Crystal record: InGa2Al2N5 (I-4m2)

InGa2Al2N5 was built from InGa2Al2As5 (I-4m2; itself made from AlAs by substitution) by replacing As by N.

Method
r2SCAN: meta-GGA DFT (our DFT code), gave the structure
HSE06: hybrid DFT (VASP), at the r2SCAN geometry
PBEsol: plane-wave DFT (our DFT code), relaxed for itself

Computing times, on virtual CPUs of a shared AMD EPYC server
Method | k-points | One run
r2SCAN (our DFT code) | 7×7×7 | 63 s on 1 CPU
PBEsol (our DFT code) | 7×7×7 | 50 s on 1 CPU
MS-B86bl (VASP) | 7×7×7 | not given
HSE06 (VASP) | 4×4×4 | not given
HSE12s (VASP) | 4×4×4 | not given
One run is the wall time to compute the 10-atom cell from scratch, at fixed geometry with those k-points, plus any analysis of its bands, orbitals and charges, which differs between methods.

For the thermal conductivity, force constants were fitted to randomly displaced supercells, with k-meshes of their own, for the phonons' Boltzmann equation with three-phonon, four-phonon and isotope scattering. The crystal is perfect, ordered and at its 0 K volume, and conduction and scattering by electrons are left out. With r2SCAN or PBEsol, half of about 90 measured crystals came within a fifth and nine in ten within a factor of 2, not counting the softest and most anharmonic, for which no value is given. A random alloy can conduct several times less than an ordered one, and tens of times less if its masses differ widely. A learned potential lacks long-range dipole forces, and is typically 10 to 25% from DFT.

Structure
The crystal is tetragonal, I-4m2 (No. 119), with a = 3.209 Å, c = 22.787 Å. Its sites are Al 4e (0, 0, 0.2957); Ga 4e (0, 0, 0.1097); N 4f (0, 1/2, 0.1591), 2d (1/2, 0, 1/4), 4f (1/2, 0, 0.0612); In 2b (0, 0, 1/2).

Properties
Band gap (eV): r2SCAN gives 1.86, HSE06 gives 2.67, PBEsol gives 1.44
Formation energy (eV/atom): r2SCAN gives −0.878, PBEsol gives −0.773
Volume per atom (Å³): r2SCAN gives 11.73, PBEsol gives 11.74
Mean lattice thermal conductivity at 300 K (W/(m K)): r2SCAN gives 72.9, PBEsol gives 67.4

In r2SCAN the gap is direct; the valence edge is mainly N p.

Stability
At 0 K, r2SCAN finds no imaginary vibration at the zone centre.